Crystal record: VPt2SSe5 (P3m1)

VPt2SSe5 was built from TaPt2SSe5 (P3m1; itself made from PtSe2 by substitution) by replacing Ta by V.

Method
We optimised the atoms and lattice with plane-wave rVV10 in our DFT code, keeping the symmetry. For comparison we relaxed it with r2SCAN+rVV10 (our DFT code).

Computing times, on virtual CPUs of a shared AMD EPYC server
Method | k-points | One run
rVV10 (our DFT code) | 10×10×2 | 2 min on 1 CPU
r2SCAN+rVV10 (our DFT code) | 10×10×2 | 48 s on 2 CPUs
RPA@PBEsol (VASP) | n/a | not given
PBEsol+DMFT (w2dynamics) | 10×10×2 | not given
One run is the wall time to compute the 9-atom cell from scratch, at fixed geometry with those k-points, plus any analysis of its bands, orbitals and charges, which differs between methods. The RPA's time for a cell covers about twenty starts of its program, on the primitive cell and several k-meshes, which count as one run. DMFT's k-points and times are for primitive cells, which can have fewer atoms, and one run covers its bands and all the iterations of its loop.

A machine-learned potential finds that this structure, once disturbed, distorts and gains at least 7 meV per atom. The formation energy's elemental references include the S8 molecule. Bulk VPt2SSe5 was computed with parallel spins. At its relaxed geometry under rVV10, the lower of two antiparallel starts ends within 15 meV per magnetic atom, so the true order is left open. The geometry comes from the rVV10 functional, which tends to make lattice constants too large, by up to about 3%.

Structure
The crystal is trigonal (P3m1). Its primitive cell in fractional coordinates:
a, b, c = 3.709, 3.709, 16.076 Å; α, β, γ = 90°, 90°, 120°
S 0.3333 0.6667 0.418
Se 0.6667 0.3333 0.2575
Se 0.3333 0.6667 0.0906
Se 0.6667 0.3333 0.574
Se 0.6667 0.3333 0.9123
Se 0.3333 0.6667 0.745
V 0 0 0.0014
Pt 0 0 0.3421
Pt 0 0 0.6592

Properties
Property | rVV10 | r2SCAN+rVV10
Formation energy (eV/atom) | −0.440 | −0.569
Spin moment per atom (μB) | 0.14 | 0.14
Volume per atom (Å³) | 21.28 | 20.42
Bulk modulus (GPa) | 53 | n/a

It has no band gap in rVV10, and the states at the Fermi level are mainly V d and Se p. The hybrid HSE06 in our DFT code has no result, as its electronic state failed the program's own checks. The hybrid HSE06 in the program VASP has no result, as it failed a test of convergence. Dynamical mean-field theory (PBEsol+DMFT in w2dynamics; U = 4.9 eV and J = 0.64 eV on V d; a static U of 3 eV on S p and 3 eV on Se p) describes the paramagnet at 600 K. Such results depend on U and J, and some true Mott insulators stay metals. The paramagnet is a metal whose quasiparticles are damped, so its mass enhancement is rough. It has a mass enhancement of 2.3 and unscreened d moments of up to 1.6 μB.

Stability
At 0 K, rVV10 finds no imaginary vibration at the zone centre, though r2SCAN+rVV10 finds almost no stiffness against one strain. The RPA's numerical error is about 5 meV per atom in a crystal with a clear gap and 15 in one without (40 in a magnetic metal), or at times three times that, so it doesn't resolve smaller differences. In RPA@PBEsol (VASP), at the rVV10 geometry and so with some strain energy, this crystal's formation energy from the elements is −0.499 eV/atom.